Relaxed structures: HfRh6Sb

One point defect at a time was put into HfRh6Sb: Sb vacancy; C interstitial. The perfect cell has 32 atoms. Its lattice was held, and the atoms relaxed.

HfRh6Sb (P4/mmm), relaxed in r2SCAN+SOC:
{"group": "P4/mmm", "cell": {"a": 5.538, "c": 3.928}, "sites": [["Hf", "1a", 0, 0, 0], ["Rh", "2f", 0, 0.5, 0], ["Rh", "4k", 0.2493, 0.2493, 0.5], ["Sb", "1c", 0.5, 0.5, 0]]}

A neutral Sb vacancy in HfRh6Sb (P4/mmm), 32-atom cell, relaxed in r2SCAN:
{"group": "I4/mmm", "cell": {"a": 11.077, "c": 7.858}, "sites": [["Hf", "8h", 0.2481, 0.2481, 0.5], ["Rh", "8i", 0, 0.2499, 0], ["Rh", "8j", 0, 0.248, 0.5], ["Rh", "16k", 0.1255, 0.3745, 0.25], ["Rh", "16m", 0.1218, 0.1218, 0.2409], ["Sb", "2b", 0, 0, 0.5], ["Sb", "4c", 0, 0.5, 0]]}

A neutral Sb vacancy in HfRh6Sb (P4/mmm), 32-atom cell, relaxed in PBEsol:
{"group": "I4/mmm", "cell": {"a": 11.021, "c": 7.814}, "sites": [["Hf", "8h", 0.248, 0.248, 0], ["Rh", "8i", 0, 0.2479, 0], ["Rh", "8j", 0, 0.2494, 0.5], ["Rh", "16k", 0.1256, 0.3744, 0.25], ["Rh", "16m", 0.1215, 0.1215, 0.2599], ["Sb", "2a", 0, 0, 0], ["Sb", "4c", 0, 0.5, 0]]}

A neutral Sb vacancy in HfRh6Sb (P4/mmm), 32-atom cell, relaxed in r2SCAN+SOC:
{"group": "I4/mmm", "cell": {"a": 11.077, "c": 7.856}, "sites": [["Hf", "8h", 0.2481, 0.2481, 0], ["Rh", "8i", 0, 0.248, 0], ["Rh", "8j", 0, 0.2499, 0.5], ["Rh", "16k", 0.1256, 0.3744, 0.25], ["Rh", "16m", 0.1218, 0.1218, 0.2591], ["Sb", "2a", 0, 0, 0], ["Sb", "4c", 0, 0.5, 0]]}

A neutral C interstitial in HfRh6Sb (P4/mmm), 32-atom cell, relaxed in r2SCAN:
{"group": "Immm", "cell": {"a": 7.858, "b": 11.077, "c": 11.077}, "sites": [["C", "2b", 0, 0.5, 0.5], ["Hf", "8m", 0.2443, 0, 0.2537], ["Rh", "4e", 0.2447, 0, 0], ["Rh", "4f", 0.2499, 0, 0.5], ["Rh", "8k", 0.25, 0.25, 0.25], ["Rh", "8l", 0, 0.1245, 0.1262], ["Rh", "8l", 0, 0.1248, 0.3752], ["Rh", "8l", 0, 0.3723, 0.3713], ["Rh", "8l", 0, 0.3769, 0.1261], ["Sb", "8n", 0.2438, 0.2551, 0]]}

A neutral C interstitial in HfRh6Sb (P4/mmm), 32-atom cell, relaxed in PBEsol:
{"group": "Immm", "cell": {"a": 7.814, "b": 11.021, "c": 11.021}, "sites": [["C", "2b", 0, 0.5, 0.5], ["Hf", "8n", 0.2448, 0.2535, 0], ["Rh", "4e", 0.2442, 0, 0], ["Rh", "4f", 0.2499, 0.5, 0], ["Rh", "8k", 0.25, 0.25, 0.25], ["Rh", "8l", 0, 0.1263, 0.3769], ["Rh", "8l", 0, 0.1264, 0.1245], ["Rh", "8l", 0, 0.3713, 0.3721], ["Rh", "8l", 0, 0.3751, 0.1246], ["Sb", "8m", 0.2441, 0, 0.2548]]}

A neutral C interstitial in HfRh6Sb (P4/mmm), 32-atom cell, relaxed in r2SCAN+SOC:
{"group": "Immm", "cell": {"a": 7.856, "b": 11.077, "c": 11.077}, "sites": [["C", "2b", 0, 0.5, 0.5], ["Hf", "8n", 0.2443, 0.2537, 0], ["Rh", "4e", 0.2448, 0, 0], ["Rh", "4f", 0.2499, 0.5, 0], ["Rh", "8k", 0.25, 0.25, 0.25], ["Rh", "8l", 0, 0.1262, 0.377], ["Rh", "8l", 0, 0.1263, 0.1244], ["Rh", "8l", 0, 0.3712, 0.3724], ["Rh", "8l", 0, 0.3752, 0.1247], ["Sb", "8m", 0.2438, 0, 0.2551]]}
